Relaxed structures: AsSeCl

In AsSeCl, every As atom was replaced by P or Bi. Each began in the structure of AsSeCl, and the atoms and the lattice relaxed within its symmetry.

AsSeCl (P21/m), relaxed in rev-vdW-DF2 (VASP):
{"group": "P2_1/m", "cell": {"a": 6.064, "b": 3.735, "c": 6.49, "beta": 91.0}, "sites": [["As", "2e", 0.498, 0.75, 0.7667], ["Cl", "2e", 0.2315, 0.75, 0.4042], ["Se", "2e", 0.2473, 0.25, 0.9151]]}

AsSeCl (P21/m), relaxed in LDA (GPAW):
{"group": "P2_1/m", "cell": {"a": 5.838, "b": 3.666, "c": 6.36, "beta": 90.85}, "sites": [["As", "2e", 0.495, 0.75, 0.7661], ["Cl", "2e", 0.2311, 0.75, 0.4082], ["Se", "2e", 0.2392, 0.25, 0.9152]]}

AsSeCl (P21/m), relaxed in vdW-DF2 (VASP):
{"group": "P2_1/m", "cell": {"a": 6.238, "b": 3.893, "c": 6.801, "beta": 91.75}, "sites": [["As", "2e", 0.4989, 0.75, 0.7691], ["Cl", "2e", 0.2328, 0.75, 0.4004], ["Se", "2e", 0.2518, 0.25, 0.9134]]}

AsSeCl (P21/m), relaxed in r2SCAN+D3(BJ) (VASP):
{"group": "P2_1/m", "cell": {"a": 6.149, "b": 3.72, "c": 6.426, "beta": 90.46}, "sites": [["As", "2e", 0.4932, 0.25, 0.2325], ["Cl", "2e", 0.227, 0.75, 0.3951], ["Se", "2e", 0.2588, 0.25, 0.916]]}

PSeCl (P21/m), unstable to distortion according to a learned potential, relaxed in LDA (GPAW):
{"group": "P2_1/m", "cell": {"a": 5.876, "b": 3.544, "c": 6.065, "beta": 90.46}, "sites": [["Cl", "2e", 0.2235, 0.75, 0.3962], ["P", "2e", 0.4935, 0.25, 0.2331], ["Se", "2e", 0.2581, 0.25, 0.9139]]}

PSeCl (P21/m), unstable to distortion according to a learned potential, relaxed in vdW-DF2 (VASP):
{"group": "P2_1/m", "cell": {"a": 6.295, "b": 3.761, "c": 6.518, "beta": 91.64}, "sites": [["Cl", "2e", 0.2214, 0.75, 0.3829], ["P", "2e", 0.4893, 0.25, 0.2273], ["Se", "2e", 0.27, 0.25, 0.9127]]}

PSeCl (P21/m), unstable to distortion according to a learned potential, relaxed in r2SCAN+D3(BJ) (VASP) (doubtful: it relaxed to a cell whose proportions differ from the given one's by over 8%):
{"group": "P2_1/m", "cell": {"a": 5.798, "b": 3.576, "c": 6.597, "beta": 90.51}, "sites": [["Cl", "2e", 0.3654, 0.75, 0.8021], ["P", "2e", 0.2465, 0.25, 0.5372], ["Se", "2e", 0.106, 0.75, 0.3012]]}

BiSeCl (P21/m), relaxed in vdW-DF2 (VASP):
{"group": "P2_1/m", "cell": {"a": 6.19, "b": 4.275, "c": 7.49, "beta": 90.93}, "sites": [["Bi", "2e", 0.4923, 0.75, 0.7662], ["Cl", "2e", 0.2361, 0.75, 0.4166], ["Se", "2e", 0.2267, 0.25, 0.9139]]}

BiSeCl (P21/m), relaxed in r2SCAN+D3(BJ) (VASP):
{"group": "P2_1/m", "cell": {"a": 6.115, "b": 4.101, "c": 7.172, "beta": 90.54}, "sites": [["Bi", "2e", 0.4936, 0.75, 0.7666], ["Cl", "2e", 0.237, 0.75, 0.417], ["Se", "2e", 0.2296, 0.25, 0.9149]]}

BiSeCl (P21/m), relaxed in LDA (SIESTA):
{"group": "P2_1/m", "cell": {"a": 5.775, "b": 4.099, "c": 7.138, "beta": 90.11}, "sites": [["Bi", "2e", 0.4967, 0.75, 0.7634], ["Cl", "2e", 0.2235, 0.75, 0.4219], ["Se", "2e", 0.211, 0.25, 0.9129]]}

PSeCl (P21/m), held on the lattice of AsSeCl, relaxed in rev-vdW-DF2 (VASP):
{"group": "P2_1/m", "cell": {"a": 6.065, "b": 3.735, "c": 6.489, "beta": 91.01}, "sites": [["Cl", "2e", 0.233, 0.75, 0.3746], ["P", "2e", 0.4911, 0.25, 0.2233], ["Se", "2e", 0.2678, 0.25, 0.9201]]}

PSeCl (P21/m), held on the lattice of AsSeCl, relaxed in vdW-DF2 (VASP):
{"group": "P2_1/m", "cell": {"a": 6.239, "b": 3.893, "c": 6.801, "beta": 91.73}, "sites": [["Cl", "2e", 0.2323, 0.75, 0.3719], ["P", "2e", 0.4908, 0.25, 0.2191], ["Se", "2e", 0.2697, 0.25, 0.919]]}

PSeCl (P21/m), held on the lattice of AsSeCl, relaxed in r2SCAN+D3(BJ) (VASP):
{"group": "P2_1/m", "cell": {"a": 6.147, "b": 3.72, "c": 6.427, "beta": 90.49}, "sites": [["Cl", "2e", 0.228, 0.75, 0.3666], ["P", "2e", 0.4834, 0.25, 0.2225], ["Se", "2e", 0.2773, 0.25, 0.9181]]}

PSeCl (P21/m), held on the lattice of AsSeCl, relaxed in LDA (SIESTA):
{"group": "P2_1/m", "cell": {"a": 5.864, "b": 3.719, "c": 6.425, "beta": 90.71}, "sites": [["Cl", "2e", 0.2426, 0.75, 0.389], ["P", "2e", 0.4963, 0.25, 0.2279], ["Se", "2e", 0.2562, 0.25, 0.92]]}
